Relaxed structures: Zr2TiNbN4

In Zr2TiNbN4, every Nb atom was replaced by V, Mo or Hf. Each began in the structure of Zr2TiNbN4, and the atoms and the lattice relaxed within its symmetry.

Zr2TiNbN4 (I4/mmm), relaxed in r2SCAN (VASP):
{"group": "I4/mmm", "cell": {"a": 4.472, "c": 8.932}, "sites": [["N", "4c", 0, 0.5, 0], ["N", "4e", 0, 0, 0.2432], ["Nb", "2b", 0, 0, 0.5], ["Ti", "2a", 0, 0, 0], ["Zr", "4d", 0, 0.5, 0.25]]}

Zr2TiVN4 (I4/mmm), spin-polarized, not the ground state, relaxed in r2SCAN (VASP) (doubtful):
{"group": "I4/mmm", "cell": {"a": 4.463, "c": 8.823}, "sites": [["N", "4c", 0, 0.5, 0], ["N", "4e", 0, 0, 0.248], ["Ti", "2a", 0, 0, 0], ["V", "2b", 0, 0, 0.5], ["Zr", "4d", 0, 0.5, 0.25]]}

Zr2TiMoN4 (I4/mmm), unstable to distortion according to a learned potential, relaxed in r2SCAN (VASP):
{"group": "I4/mmm", "cell": {"a": 4.462, "c": 8.853}, "sites": [["Mo", "2b", 0, 0, 0.5], ["N", "4c", 0, 0.5, 0], ["N", "4e", 0, 0, 0.2401], ["Ti", "2a", 0, 0, 0], ["Zr", "4d", 0, 0.5, 0.25]]}

Zr2TiHfN4 (I4/mmm), relaxed in r2SCAN (VASP):
{"group": "I4/mmm", "cell": {"a": 4.502, "c": 8.996}, "sites": [["Hf", "2b", 0, 0, 0.5], ["N", "4c", 0, 0.5, 0], ["N", "4e", 0, 0, 0.2517], ["Ti", "2a", 0, 0, 0], ["Zr", "4d", 0, 0.5, 0.25]]}

Zr2TiVN4 (I4/mmm), held on the lattice of Zr2TiNbN4, spin-polarized, relaxed in PBEsol (our DFT code):
{"group": "I4/mmm", "cell": {"a": 4.437, "c": 8.86}, "sites": [["N", "4c", 0, 0.5, 0], ["N", "4e", 0, 0, 0.2492], ["Ti", "2a", 0, 0, 0], ["V", "2b", 0, 0, 0.5], ["Zr", "4d", 0, 0.5, 0.25]]}

Zr2TiVN4 (I4/mmm), held on the lattice of Zr2TiNbN4, spin-polarized, relaxed in r2SCAN (VASP) (doubtful):
{"group": "I4/mmm", "cell": {"a": 4.472, "c": 8.932}, "sites": [["N", "4c", 0, 0.5, 0], ["N", "4e", 0, 0, 0.248], ["Ti", "2a", 0, 0, 0], ["V", "2b", 0, 0, 0.5], ["Zr", "4d", 0, 0.5, 0.25]]}
